Relaxed structures: PtZn

Biaxial strain was applied to PtZn in the (001) plane. Positive strain is tensile. The atoms and the rest of the lattice relaxed, so that the only stress is the imposed one.

PtZn (P4/mmm), -1.2% biaxial strain in the (001) plane, relaxed in PBE (VASP):
{"group": "P4/mmm", "cell": {"a": 2.84, "c": 3.603}, "sites": [["Pt", "1a", 0, 0, 0], ["Zn", "1d", 0.5, 0.5, 0.5]]}

PtZn (P4/mmm), -2.4% biaxial strain in the (001) plane, relaxed in PBE (VASP):
{"group": "P4/mmm", "cell": {"a": 2.806, "c": 3.659}, "sites": [["Pt", "1a", 0, 0, 0], ["Zn", "1d", 0.5, 0.5, 0.5]]}

PtZn (P4/mmm), -3.6% biaxial strain in the (001) plane, relaxed in PBE (VASP):
{"group": "P4/mmm", "cell": {"a": 2.771, "c": 3.714}, "sites": [["Pt", "1a", 0, 0, 0], ["Zn", "1d", 0.5, 0.5, 0.5]]}

PtZn (P4/mmm), -3.6% biaxial strain in the (001) plane, other dimensions held, relaxed in PBE (VASP) (doubtful):
{"group": "P4/mmm", "cell": {"a": 2.771, "c": 3.539}, "sites": [["Pt", "1a", 0, 0, 0], ["Zn", "1d", 0.5, 0.5, 0.5]]}
